Relaxed structures: V4W3

In V4W3, a fraction x of the V atoms was replaced by Nb. Every composition used one cell of 14 atoms with 8 of these sites, and the atoms and the lattice relaxed.

V4W3 (C2/m), relaxed in PBEsol (GPAW):
{"group": "C2/m", "cell": {"a": 7.463, "b": 4.312, "c": 6.618, "beta": 112.01}, "sites": [["V", "4i", 0.1425, 0, 0.4275], ["V", "4i", 0.2146, 0.5, 0.144], ["W", "2a", 0, 0, 0], ["W", "4i", 0.071, 0.5, 0.713]]}

Nb2V2W3 (Cm), relaxed in PBEsol (GPAW):
{"group": "Cm", "cell": {"a": 7.678, "b": 4.43, "c": 6.828, "beta": 112.08}, "sites": [["Nb", "2a", 0.2133, 0.5, 0.1398], ["Nb", "2a", 0.3588, 0.5, 0.5766], ["V", "2a", 0.1417, 0, 0.4255], ["V", "2a", 0.2857, 0, 0.8571], ["W", "2a", 0.0002, 0, 0.0007], ["W", "2a", 0.0705, 0.5, 0.7114], ["W", "2a", 0.4297, 0, 0.289]]}

Nb3VW3 (Cm), relaxed in PBEsol (GPAW):
{"group": "Cm", "cell": {"a": 7.781, "b": 4.491, "c": 6.919, "beta": 112.04}, "sites": [["Nb", "2a", 0.1419, 0, 0.426], ["Nb", "2a", 0.2144, 0.5, 0.1434], ["Nb", "2a", 0.2857, 0, 0.857], ["V", "2a", 0.3602, 0.5, 0.5803], ["W", "2a", 0.0689, 0.5, 0.7062], ["W", "2a", 0.4307, 0, 0.2925], ["W", "2a", 0.4982, 0.5, 0.9945]]}

Nb4W3 (C2/m), relaxed in PBEsol (GPAW):
{"group": "C2/m", "cell": {"a": 7.857, "b": 4.542, "c": 7.009, "beta": 111.91}, "sites": [["Nb", "4i", 0.1407, 0, 0.4221], ["Nb", "4i", 0.213, 0.5, 0.1389], ["W", "2a", 0, 0, 0], ["W", "4i", 0.07, 0.5, 0.7098]]}
